Relaxed structures: MgAu

Hydrostatic pressure was applied to MgAu. The atoms and the lattice relaxed at each pressure.

MgAu (Pm-3m), relaxed in r2SCAN+D3(BJ) (GPAW):
{"group": "Pm-3m", "cell": {"a": 3.251}, "sites": [["Au", "1a", 0, 0, 0], ["Mg", "1b", 0.5, 0.5, 0.5]]}

MgAu (Pm-3m), relaxed in AM05 (SIESTA):
{"group": "Pm-3m", "cell": {"a": 3.257}, "sites": [["Au", "1a", 0, 0, 0], ["Mg", "1b", 0.5, 0.5, 0.5]]}

MgAu (Pm-3m), at 5 GPa, relaxed in PBEsol (VASP):
{"group": "Pm-3m", "cell": {"a": 3.205}, "sites": [["Au", "1a", 0, 0, 0], ["Mg", "1b", 0.5, 0.5, 0.5]]}

MgAu (Pm-3m), at 5 GPa, relaxed in PW91 (GPAW):
{"group": "Pm-3m", "cell": {"a": 3.248}, "sites": [["Au", "1a", 0, 0, 0], ["Mg", "1b", 0.5, 0.5, 0.5]]}

MgAu (Pm-3m), at 5 GPa, relaxed in r2SCAN+D3(BJ) (GPAW):
{"group": "Pm-3m", "cell": {"a": 3.202}, "sites": [["Au", "1a", 0, 0, 0], ["Mg", "1b", 0.5, 0.5, 0.5]]}

MgAu (Pm-3m), at 5 GPa, relaxed in AM05 (SIESTA):
{"group": "Pm-3m", "cell": {"a": 3.208}, "sites": [["Au", "1a", 0, 0, 0], ["Mg", "1b", 0.5, 0.5, 0.5]]}

MgAu (Pm-3m), at 10 GPa, relaxed in PBEsol (VASP):
{"group": "Pm-3m", "cell": {"a": 3.163}, "sites": [["Au", "1a", 0, 0, 0], ["Mg", "1b", 0.5, 0.5, 0.5]]}

MgAu (Pm-3m), at 10 GPa, relaxed in PW91 (GPAW):
{"group": "Pm-3m", "cell": {"a": 3.202}, "sites": [["Au", "1a", 0, 0, 0], ["Mg", "1b", 0.5, 0.5, 0.5]]}

MgAu (Pm-3m), at 10 GPa, relaxed in r2SCAN+D3(BJ) (GPAW):
{"group": "Pm-3m", "cell": {"a": 3.162}, "sites": [["Au", "1a", 0, 0, 0], ["Mg", "1b", 0.5, 0.5, 0.5]]}

MgAu (Pm-3m), at 10 GPa, relaxed in AM05 (SIESTA):
{"group": "Pm-3m", "cell": {"a": 3.168}, "sites": [["Au", "1a", 0, 0, 0], ["Mg", "1b", 0.5, 0.5, 0.5]]}

MgAu (Pm-3m), at 15 GPa, relaxed in PBEsol (VASP):
{"group": "Pm-3m", "cell": {"a": 3.128}, "sites": [["Au", "1a", 0, 0, 0], ["Mg", "1b", 0.5, 0.5, 0.5]]}

MgAu (Pm-3m), at 15 GPa, relaxed in PW91 (GPAW):
{"group": "Pm-3m", "cell": {"a": 3.164}, "sites": [["Au", "1a", 0, 0, 0], ["Mg", "1b", 0.5, 0.5, 0.5]]}

MgAu (Pm-3m), at 15 GPa, relaxed in r2SCAN+D3(BJ) (GPAW):
{"group": "Pm-3m", "cell": {"a": 3.128}, "sites": [["Au", "1a", 0, 0, 0], ["Mg", "1b", 0.5, 0.5, 0.5]]}

MgAu (Pm-3m), at 15 GPa, relaxed in AM05 (SIESTA):
{"group": "Pm-3m", "cell": {"a": 3.132}, "sites": [["Au", "1a", 0, 0, 0], ["Mg", "1b", 0.5, 0.5, 0.5]]}
